Relaxed structures: Nb2W3MoC6

One point defect at a time was put into Nb2W3MoC6: C vacancy (site 3 of 6); Mo vacancy; W vacancy (site 3 of 3). The perfect cell has 48 atoms. Its lattice was held, and the atoms relaxed.

Nb2W3MoC6 (Pmm2), relaxed in PBEsol:
{"group": "Pmm2", "cell": {"a": 2.834, "b": 2.938, "c": 15.272}, "sites": [["C", "1c", 0.5, 0, 0.2261], ["C", "1c", 0.5, 0, 0.5517], ["C", "1c", 0.5, 0, 0.8887], ["C", "1d", 0.5, 0.5, 0.0517], ["C", "1d", 0.5, 0.5, 0.3888], ["C", "1d", 0.5, 0.5, 0.7269], ["Mo", "1a", 0, 0, 0.9979], ["Nb", "1a", 0, 0, 0.6679], ["Nb", "1b", 0, 0.5, 0.167], ["W", "1a", 0, 0, 0.3339], ["W", "1b", 0, 0.5, 0.4979], ["W", "1b", 0, 0.5, 0.8347]]}

A neutral C vacancy (site 3 of 6) in Nb2W3MoC6 (Pmm2), 48-atom cell, relaxed in r2SCAN:
{"group": "Fmm2", "cell": {"a": 5.915, "b": 11.37, "c": 30.753}, "sites": [["C", "4a", 0, 0, 0.0117], ["C", "4a", 0, 0, 0.3488], ["C", "4a", 0, 0, 0.5117], ["C", "4a", 0, 0, 0.6811], ["C", "4a", 0, 0, 0.8487], ["C", "8b", 0.25, 0.25, 0.099], ["C", "8b", 0.25, 0.25, 0.2611], ["C", "8b", 0.25, 0.25, 0.4307], ["C", "8c", 0, 0.2493, 0.1813], ["C", "8c", 0, 0.2497, 0.3487], ["C", "8c", 0, 0.2497, 0.0117], ["C", "8d", 0.2456, 0, 0.1008], ["C", "8d", 0.2488, 0, 0.2605], ["C", "8d", 0.2499, 0, 0.4308], ["Mo", "16e", 0.2499, 0.125, 0.3759], ["Nb", "8c", 0, 0.1242, 0.7912], ["Nb", "8c", 0, 0.1246, 0.2908], ["Nb", "16e", 0.2499, 0.1251, 0.5413], ["W", "8c", 0, 0.1249, 0.6267], ["W", "8c", 0, 0.1249, 0.9578], ["W", "8c", 0, 0.125, 0.4578], ["W", "8c", 0, 0.1266, 0.1261], ["W", "16e", 0.2472, 0.1274, 0.7081]]}

A neutral C vacancy (site 3 of 6) in Nb2W3MoC6 (Pmm2), 48-atom cell, relaxed in PBEsol:
{"group": "Fmm2", "cell": {"a": 5.875, "b": 11.334, "c": 30.544}, "sites": [["C", "4a", 0, 0, 0.0118], ["C", "4a", 0, 0, 0.3489], ["C", "4a", 0, 0, 0.5117], ["C", "4a", 0, 0, 0.6812], ["C", "4a", 0, 0, 0.8487], ["C", "8b", 0.25, 0.25, 0.0989], ["C", "8b", 0.25, 0.25, 0.2612], ["C", "8b", 0.25, 0.25, 0.4305], ["C", "8c", 0, 0.2494, 0.1814], ["C", "8c", 0, 0.2497, 0.3488], ["C", "8c", 0, 0.2497, 0.0117], ["C", "8d", 0.2459, 0, 0.1006], ["C", "8d", 0.2491, 0, 0.2607], ["C", "8d", 0.2499, 0, 0.4306], ["Mo", "16e", 0.2499, 0.125, 0.3758], ["Nb", "8c", 0, 0.1243, 0.7913], ["Nb", "8c", 0, 0.1247, 0.291], ["Nb", "16e", 0.2498, 0.1251, 0.5413], ["W", "8c", 0, 0.1249, 0.6266], ["W", "8c", 0, 0.1249, 0.9577], ["W", "8c", 0, 0.125, 0.4578], ["W", "8c", 0, 0.1264, 0.1261], ["W", "16e", 0.2478, 0.1271, 0.7081]]}

A neutral Mo vacancy in Nb2W3MoC6 (Pmm2), 48-atom cell, relaxed in r2SCAN:
{"group": "Fmm2", "cell": {"a": 5.915, "b": 11.37, "c": 30.753}, "sites": [["C", "8c", 0, 0.1226, 0.387], ["C", "8c", 0, 0.1231, 0.5554], ["C", "8c", 0, 0.1235, 0.8872], ["C", "8c", 0, 0.1247, 0.7242], ["C", "8c", 0, 0.1249, 0.2242], ["C", "8c", 0, 0.1264, 0.0597], ["C", "16e", 0.2276, 0.1329, 0.4725], ["C", "16e", 0.2491, 0.1249, 0.6361], ["C", "16e", 0.2497, 0.125, 0.8056], ["Mo", "4a", 0, 0, 0.4985], ["Mo", "8c", 0, 0.2438, 0.0018], ["Nb", "4a", 0, 0, 0.166], ["Nb", "4a", 0, 0, 0.6659], ["Nb", "8b", 0.25, 0.25, 0.4154], ["Nb", "8c", 0, 0.2492, 0.6663], ["Nb", "8d", 0.2461, 0, 0.4181], ["W", "4a", 0, 0, 0.3332], ["W", "4a", 0, 0, 0.8331], ["W", "8b", 0.25, 0.25, 0.0827], ["W", "8b", 0.25, 0.25, 0.2511], ["W", "8c", 0, 0.25, 0.8327], ["W", "8d", 0.2436, 0, 0.0822], ["W", "8d", 0.2499, 0, 0.2512]]}

A neutral Mo vacancy in Nb2W3MoC6 (Pmm2), 48-atom cell, relaxed in PBEsol:
{"group": "Fmm2", "cell": {"a": 5.875, "b": 11.334, "c": 30.544}, "sites": [["C", "8c", 0, 0.1227, 0.3872], ["C", "8c", 0, 0.1235, 0.8873], ["C", "8c", 0, 0.1237, 0.5553], ["C", "8c", 0, 0.1247, 0.7241], ["C", "8c", 0, 0.1249, 0.224], ["C", "8c", 0, 0.1263, 0.0595], ["C", "16e", 0.2276, 0.1325, 0.4726], ["C", "16e", 0.2491, 0.1248, 0.6361], ["C", "16e", 0.2498, 0.1251, 0.8056], ["Mo", "4a", 0, 0, 0.4989], ["Mo", "8c", 0, 0.2437, 0.0016], ["Nb", "4a", 0, 0, 0.1659], ["Nb", "4a", 0, 0, 0.6659], ["Nb", "8b", 0.25, 0.25, 0.4157], ["Nb", "8c", 0, 0.2492, 0.6662], ["Nb", "8d", 0.2468, 0, 0.4184], ["W", "4a", 0, 0, "1/3"], ["W", "4a", 0, 0, 0.8333], ["W", "8b", 0.25, 0.25, 0.0826], ["W", "8b", 0.25, 0.25, 0.251], ["W", "8c", 0, 0.2499, 0.8329], ["W", "8d", 0.2442, 0, 0.0819], ["W", "8d", 0.2499, 0, 0.2511]]}

A neutral W vacancy (site 3 of 3) in Nb2W3MoC6 (Pmm2), 48-atom cell, relaxed in r2SCAN:
{"group": "Fmm2", "cell": {"a": 5.915, "b": 11.37, "c": 30.753}, "sites": [["C", "8c", 0, 0.1211, 0.224], ["C", "8c", 0, 0.1225, 0.3852], ["C", "8c", 0, 0.1232, 0.7245], ["C", "8c", 0, 0.1246, 0.5554], ["C", "8c", 0, 0.1248, 0.0553], ["C", "8c", 0, 0.1278, 0.8912], ["C", "16e", 0.233, 0.132, 0.3048], ["C", "16e", 0.2491, 0.1251, 0.4739], ["C", "16e", 0.2493, 0.1253, 0.6367], ["Mo", "8b", 0.25, 0.25, 0.2509], ["Mo", "8d", 0.2455, 0, 0.2531], ["Nb", "4a", 0, 0, 0.1666], ["Nb", "4a", 0, 0, 0.6661], ["Nb", "8b", 0.25, 0.25, 0.4158], ["Nb", "8c", 0, 0.2499, 0.1661], ["Nb", "8d", 0.2431, 0, 0.9157], ["W", "4a", 0, 0, 0.0007], ["W", "4a", 0, 0, 0.3307], ["W", "4a", 0, 0, 0.5009], ["W", "8b", 0.25, 0.25, 0.0828], ["W", "8c", 0, 0.2425, 0.8329], ["W", "8c", 0, 0.2498, 0.5011], ["W", "8d", 0.2495, 0, 0.0828]]}

A neutral W vacancy (site 3 of 3) in Nb2W3MoC6 (Pmm2), 48-atom cell, relaxed in PBEsol:
{"group": "Fmm2", "cell": {"a": 5.875, "b": 11.334, "c": 30.544}, "sites": [["C", "8c", 0, 0.1215, 0.2242], ["C", "8c", 0, 0.1233, 0.3854], ["C", "8c", 0, 0.1234, 0.7245], ["C", "8c", 0, 0.1246, 0.5554], ["C", "8c", 0, 0.1248, 0.0553], ["C", "8c", 0, 0.1274, 0.8911], ["C", "16e", 0.233, 0.1315, 0.3047], ["C", "16e", 0.2493, 0.1249, 0.4737], ["C", "16e", 0.2494, 0.1252, 0.6368], ["Mo", "8b", 0.25, 0.25, 0.2509], ["Mo", "8d", 0.2469, 0, 0.2531], ["Nb", "4a", 0, 0, 0.1668], ["Nb", "4a", 0, 0, 0.6665], ["Nb", "8b", 0.25, 0.25, 0.4159], ["Nb", "8c", 0, 0.2499, 0.1663], ["Nb", "8d", 0.2439, 0, 0.9154], ["W", "4a", 0, 0, 0.0005], ["W", "4a", 0, 0, 0.3309], ["W", "4a", 0, 0, 0.5007], ["W", "8b", 0.25, 0.25, 0.0829], ["W", "8c", 0, 0.2425, 0.8329], ["W", "8c", 0, 0.2498, 0.5008], ["W", "8d", 0.2496, 0, 0.0829]]}
